Monoclinic Hf3TaS2Te3Se3 from first principles

Hf3TaS2Te3Se3 was modelled from Hf3TaS2Se6 (P2/m; itself made from HfSe2 by substitution) by replacing 50% of the Se by Te in an ordered pattern.

How was it computed?
The geometry is from r2SCAN+D3(BJ) (our DFT code, 500 eV cutoff) under symmetry constraints. Values from the hybrid HSE06+D3(BJ) (our DFT code) and rVV10 (our DFT code) follow a separate relaxation.

Computing times, on virtual CPUs of a shared AMD EPYC server
Method | k-points | One run
r2SCAN+D3(BJ) (our DFT code) | 4×9×4 | 2.6 min on 2 CPUs
rVV10 (our DFT code) | 4×9×4 | 2.9 min on 1 CPU
r2SCAN+rVV10 (VASP) | 4×9×4 | not given
OFR2 (VASP) | 4×9×4 | not given
HISS+SOC (our DFT code) | 4×9×4 | 14 min on 16 CPUs
HSE06+D3(BJ) (our DFT code) | 4×9×4 | 1.8 min on 12 CPUs
One run is the wall time to compute the 12-atom cell from scratch, at fixed geometry with those k-points, plus any analysis of its bands, orbitals and charges, which differs between methods.

The formation energy's elemental references include the S8 molecule. HSE06+D3(BJ) (our DFT code): In tests on layered crystals, this functional made a layer's own lattice about 1% too small, and put the layers about 3% too close. HSE06+D3(BJ) tends to make a metal's bands too wide and its moments too large, so a GGA is often nearer to measurement. The density of states is a broadened average over interpolated bands, and can be 20% or more from the value at the Fermi level itself.

Where are the atoms?
The crystal is monoclinic, Pm (No. 6), with a = 8.894 Å, b = 3.711 Å, c = 9.401 Å, β = 90.4°. Its sites are S 1a (0.303, 0, 0.019), 1a (0.694, 0, 0.985); Se 1b (0.535, 1/2, 0.288), 1a (0.203, 0, 0.470), 1a (0.796, 0, 0.529); Te 1b (0.985, 1/2, 0.202), 1b (0.009, 1/2, 0.799), 1b (0.484, 1/2, 0.699); Hf 1a (0.248, 0, 0.753), 1a (0.744, 0, 0.250), 1b (0.499, 1/2, 0.006); Ta 1b (0.001, 1/2, 0.500).

What is known of its stability?
At 0 K, rVV10 finds no imaginary vibration at the zone centre. Its r2SCAN+D3(BJ) energy of mixing from Hf3TaS2Se6 and Hf3TaS2Te6 in the P2/m structure is +10 meV/atom.

What does the calculation predict?
Property | r2SCAN+D3(BJ) | HSE06+D3(BJ) | rVV10
Formation energy (eV/atom) | −1.227 | −1.213 | −1.018
Volume per atom (Å³) | 25.86 | 23.89 | 26.41
Bulk modulus (GPa) | 31 | n/a | 33
Density of states within 0.4 eV of E_F (states/eV per atom) | 0.34 | 0.27 | 0.39

It has no band gap in r2SCAN+D3(BJ), and the states at the Fermi level are mainly Ta d and Hf d. It has none in HISS+SOC or HSE06+D3(BJ) either.